Ti4CoSb2 (I4/mcm)

The starting structure is that of Ti4CoBi2 (I4/mcm), with Bi replaced by Sb.

Method
VASP relaxed the atoms and the lattice in PBE, with PBE PAW potentials (Ti_pv, Co, Sb), a 520 eV cutoff, Gaussian smearing of 0.1 eV and 6×6×6 k-points along the computed cell's own vectors. The spins are collinear and spin–orbit coupling is left out, so no moment has an orbital part. An atom's moment is the part within a sphere round it, so the atoms' moments needn't add up to the cell's.

Computing times, on virtual CPUs of a shared server
Method | k-points | Work | Runs | Total CPU time
PBE (VASP) | 6×6×6 | 1 cell of 14 atoms, relaxed | 5 | 5.9 h
A total includes any relaxation, mostly from another method's geometry, and further runs for band edges, spin states, other properties or references, whose cells and meshes can differ.

The PBE formation energy is against the pure elements, each relaxed by the same method, and has no fitted corrections. In a test on known compounds, such values lay typically 0.05 eV per atom from measured enthalpies, and over 0.18 in one case of ten. It doesn't show whether the crystal is stable against other compounds.

Structure
The crystal is tetragonal (I4/mcm). Its 14-atom cell in extended XYZ format, in Å:
14
Lattice="-5.172 5.172 2.4185 5.172 -5.172 2.4185 5.172 5.172 -2.4185" pbc="T T T"
Ti -0.847 2.056 2.419
Ti 2.056 0.847 2.419
Ti 8.288 0.847 0
Ti -3.116 4.325 2.419
Ti 0.847 2.056 0
Ti 4.325 3.116 2.419
Ti 6.019 3.116 0
Ti 3.116 4.325 0
Co 0 0 1.209
Co 0 0 3.628
Sb 3.704 1.468 0
Sb 3.704 -1.468 2.419
Sb 1.468 6.64 0
Sb 1.468 3.704 2.419

Spin moments in μB, in the same order of atoms:
PBE: 0.00 0.00 0.00 0.00 0.00 0.00 0.00 0.00 0.00 0.00 0.00 0.00 0.00 0.00

Results
Net spin moment of the 14-atom cell: PBE gives 0.00 μB
Formation energy: PBE gives −0.487 eV/atom
Volume: PBE gives 18.48 Å³ per atom

In PBE the state given has no atom with a moment of 0.1 μB or more, and no gap or one of under 0.1 eV. Its spins started with sizes of 2.5 μB on Co. The crystal was first relaxed from a start with parallel spins, and two other patterns of signs were then tried at that geometry. Both ended with much the same moments as the first. An order that wasn't tried may lie lower. The relaxation kept the symmetry of the atoms and their starting spins. Any distortions of under 0.02 Å were then averaged out.